Relaxed structures: GeSb2Se2Te2

In GeSb2Se2Te2 at 2 GPa, every Sb atom was replaced by Sc or Bi. Each began in the structure of GeSb2Se2Te2, and the atoms and the lattice relaxed at 2 GPa within its symmetry.

GeSb2Se2Te2 (Imm2), at 2 GPa, relaxed in PBE (CP2K):
{"group": "Imm2", "cell": {"a": 5.793, "b": 6.009, "c": 11.839}, "sites": [["Ge", "2a", 0, 0, 0.0298], ["Sb", "2a", 0, 0, 0.5127], ["Sb", "2b", 0, 0.5, 0.7528], ["Se", "2a", 0, 0, 0.2366], ["Se", "2b", 0, 0.5, 0.9881], ["Te", "2a", 0, 0, 0.7499], ["Te", "2b", 0, 0.5, 0.48]]}

GeSc2Se2Te2 (Imm2), at 2 GPa, relaxed in r2SCAN (our DFT code):
{"group": "Imm2", "cell": {"a": 5.58, "b": 5.724, "c": 11.203}, "sites": [["Ge", "2a", 0, 0, 0.0243], ["Sc", "2a", 0, 0, 0.4924], ["Sc", "2b", 0, 0.5, 0.7535], ["Se", "2a", 0, 0, 0.2533], ["Se", "2b", 0, 0.5, 0.9915], ["Te", "2a", 0, 0, 0.7435], ["Te", "2b", 0, 0.5, 0.4915]]}

GeSc2Se2Te2 (Imm2), at 2 GPa, relaxed in PBEsol (our DFT code):
{"group": "Imm2", "cell": {"a": 5.509, "b": 5.654, "c": 11.023}, "sites": [["Ge", "2a", 0, 0, 0.0208], ["Sc", "2a", 0, 0, 0.4931], ["Sc", "2b", 0, 0.5, 0.7533], ["Se", "2a", 0, 0, 0.2542], ["Se", "2b", 0, 0.5, 0.9944], ["Te", "2a", 0, 0, 0.7467], ["Te", "2b", 0, 0.5, 0.4874]]}

GeBi2Se2Te2 (Imm2), at 2 GPa, relaxed in r2SCAN (our DFT code):
{"group": "Imm2", "cell": {"a": 5.835, "b": 6.074, "c": 11.944}, "sites": [["Bi", "2a", 0, 0, 0.5125], ["Bi", "2b", 0, 0.5, 0.7533], ["Ge", "2a", 0, 0, 0.0276], ["Se", "2a", 0, 0, 0.2308], ["Se", "2b", 0, 0.5, 0.9915], ["Te", "2a", 0, 0, 0.7518], ["Te", "2b", 0, 0.5, 0.4826]]}

GeBi2Se2Te2 (Imm2), at 2 GPa, relaxed in PBEsol (our DFT code):
{"group": "Imm2", "cell": {"a": 5.784, "b": 5.999, "c": 11.653}, "sites": [["Bi", "2a", 0, 0, 0.51], ["Bi", "2b", 0, 0.5, 0.7508], ["Ge", "2a", 0, 0, 0.0244], ["Se", "2a", 0, 0, 0.2354], ["Se", "2b", 0, 0.5, 0.996], ["Te", "2a", 0, 0, 0.7573], ["Te", "2b", 0, 0.5, 0.4761]]}

GeBi2Se2Te2 (Imm2), at 2 GPa, relaxed in PBE (CP2K):
{"group": "Imm2", "cell": {"a": 5.896, "b": 6.129, "c": 12.016}, "sites": [["Bi", "2a", 0, 0, 0.5135], ["Bi", "2b", 0, 0.5, 0.7523], ["Ge", "2a", 0, 0, 0.0284], ["Se", "2a", 0, 0, 0.2325], ["Se", "2b", 0, 0.5, 0.9911], ["Te", "2a", 0, 0, 0.754], ["Te", "2b", 0, 0.5, 0.4783]]}
